Pd8Au2AlIn (P-1)

This crystal was derived from Pd4AuIn (C2/m) by replacing 50% of the In by Al in an ordered pattern.

Structure relaxed by r2SCAN in our DFT code. Relaxed separately: PBEsol (our DFT code) and the machine-learned potential MACE-MPA-0.

Computing times, on virtual CPUs of a shared AMD EPYC server
Method | k-points | One run
r2SCAN (our DFT code) | 7×6×5 | 2 min on 2 CPUs
PBEsol (our DFT code) | 7×6×5 | 2.1 min on 1 CPU
LAK (VASP) | 7×6×5 | not given
MACE-MPA-0 | n/a | under 1 s on 1 CPU
One run is the wall time to compute the 12-atom cell from scratch, at fixed geometry with those k-points, plus any analysis of its bands, orbitals and charges, which differs between methods.

The density of states is a broadened average over interpolated bands, and can be 20% or more from the value at the Fermi level itself.

The crystal is triclinic (P-1). Its primitive cell in POSCAR format:
Pd8Au2AlIn
1.0
-4.4318 -1.9339 -0.0029
-2.6574 1.9361 -5.4457
1.7777 -3.8729 -5.4439
Pd Al In Au
8 1 1 2
Direct
0.5761 0.7544 0.076
0.0939 0.2374 0.5857
0.4061 0.2626 0.9143
0.9239 0.7456 0.424
0.8208 0.5067 0.8315
0.3337 0.9933 0.3425
0.1663 0.5067 0.1575
0.6792 0.9933 0.6685
0.25 0.75 0.75
0.75 0.25 0.25
0.9981 0.001 0.9986
0.5019 0.499 0.5014

Property | Method and value
Formation energy (eV/atom) | r2SCAN gives −0.396, PBEsol gives −0.379, MACE-MPA-0 gives −0.372
Volume per atom (Å³) | r2SCAN gives 15.57, PBEsol gives 15.22, MACE-MPA-0 gives 16.03
Bulk modulus (GPa) | PBEsol gives 184, MACE-MPA-0 gives 144
Density of states within 0.4 eV of E_F (states/eV per atom) | r2SCAN gives 0.53, PBEsol gives 0.63

It has no band gap in r2SCAN, and the states at the Fermi level are mainly Pd d. The hybrid HSE06 in our DFT code has no result, as it relaxes the crystal to another structure.

At 0 K, r2SCAN finds no imaginary vibration at the zone centre. Its r2SCAN energy of mixing from Pd4AuIn and Pd4AuAl in the C2/m structure is +5 meV/atom.